Relaxed structures: ZrRuNiSi2

Films of ZrRuNiSi2 with (100) faces were cut to different thicknesses. Each has the bulk's composition, and bare surfaces. The in-plane lattice was held at the bulk's, and all atoms relaxed.

The (100) surface of ZrRuNiSi2 (I-4m2), 3.8 Å film, relaxed in PBE:
10
Lattice="9.981 0 0 0 3.8373 0 0 0 14.9187" pbc="T T F"
Si 1.065 1.919 5.826
Ru 2.372 0 6.1
Si 8.588 1.919 6.701
Ni 7.522 0 7.099
Zr 5.406 1.919 7.229
Zr 0.415 0 7.689
Ni 2.531 1.919 7.819
Si 3.598 0 8.217
Ru 7.362 1.919 8.819
Si 6.056 0 9.092

The (100) surface of ZrRuNiSi2 (I-4m2), 5.8 Å film, relaxed in PBE:
15
Lattice="9.981 0 0 0 3.8373 0 0 0 16.8374" pbc="T T F"
Si 1.19 1.919 6.363
Si 8.765 1.919 6.389
Ru 2.504 0 6.481
Ni 7.581 0 6.605
Zr 4.918 1.919 6.835
Zr 0.09 0 8.419
Si 3.725 0 8.419
Si 6.194 0 8.419
Ni 2.385 1.919 8.419
Ru 7.556 1.919 8.419
Zr 4.918 1.919 10.002
Ni 7.581 0 10.232
Ru 2.504 0 10.356
Si 8.765 1.919 10.448
Si 1.19 1.919 10.474

The (100) surface of ZrRuNiSi2 (I-4m2), 7.7 Å film, relaxed in PBE:
20
Lattice="9.981 0 0 0 3.8373 0 0 0 18.756" pbc="T T F"
Si 1.23 1.919 6.388
Si 8.797 1.919 6.357
Ru 2.568 0 6.532
Ni 7.63 0 6.575
Zr 4.813 1.919 6.837
Zr 0.041 0 8.314
Ru 7.474 1.919 8.344
Si 6.14 0 8.38
Ni 2.443 1.919 8.444
Si 3.778 0 8.517
Si 8.768 1.919 10.239
Ni 7.434 0 10.312
Ru 2.483 0 10.412
Si 1.15 1.919 10.376
Zr 5.032 1.919 10.442
Zr 9.803 0 11.919
Ni 2.64 1.919 12.181
Ru 7.558 1.919 12.224
Si 3.807 0 12.399
Si 6.22 0 12.368
